Pu2InGa (P4/mmm)

The starting structure is that of PuGa (I4/mmm), with half of the Ga replaced by In in one ordered arrangement.

PBEsol: plane-wave DFT (our DFT code), gave the structure
PET-OMat-S: machine-learned potential, relaxed for itself

Computing times, on virtual CPUs of a shared Intel Xeon server
Method | k-points | One run
PBEsol (our DFT code) | 9×9×4 | 2.6 min on 2 CPUs
r2SCAN (our DFT code) | 9×9×4 | 71 s on 6 CPUs
PET-OMat-S | n/a | 1.4 s on 1 CPU
One run is the wall time to compute the 8-atom cell from scratch, at fixed geometry with those k-points, plus any analysis of its bands, orbitals and charges, which differs between methods.

Several 5f metals to which DFT gives moments, such as δ-Pu and UAl2, really have no magnetic order. Spin-orbit coupling is strong in a 5f shell, and a method leaves it out unless its name or settings say otherwise. Spin-orbit coupling splits 5f bands by about 1 eV, so the gaps, masses and densities of states of a method without it are rough. Energies that count from Pu use its fcc form with parallel spins, and not the stable α phase. PBEsol: Without a Hubbard U, the 5f levels lie too near the Fermi level, and PBEsol's volumes for magnetic 5f compounds are typically 4 to 5% below the measured ones. The density of states is a broadened average over interpolated bands, and can be 20% or more from the value at the Fermi level itself. Bulk Pu2InGa was computed with one antiparallel order, which can lower its symmetry. At its relaxed geometry under PBEsol, the parallel order ends about 25 meV per magnetic atom higher, and no other order was tried.

data_Pu2InGa
_symmetry_space_group_name_H-M 'P4/mmm'
_symmetry_Int_Tables_number 123
_cell_length_a 4.281
_cell_length_b 4.281
_cell_length_c 4.766
_cell_angle_alpha 90
_cell_angle_beta 90
_cell_angle_gamma 90
loop_
_atom_site_label
_atom_site_fract_x
_atom_site_fract_y
_atom_site_fract_z
Ga1 0 0 0
In1 0.5 0.5 0
Pu1 0 0.5 0.5

Method | Formation energy (eV/atom) | Volume per atom (Å³) | Bulk modulus (GPa) | Density of states within 0.4 eV of E_F (states/eV per atom)
PBEsol | −0.423 | 21.83 | 68 | 2.05
PET-OMat-S | −0.324 | 23.50 | n/a | n/a

It has no band gap in PBEsol, and the states at the Fermi level are mainly Pu f. In VASP, PBEsol gives a formation energy of −0.382 eV/atom. The hybrid HSE06 in our DFT code has no result, as it relaxes the crystal to another structure.

At 0 K, PBEsol finds no imaginary vibration at the zone centre, though PET-OMat-S finds almost no stiffness against one strain.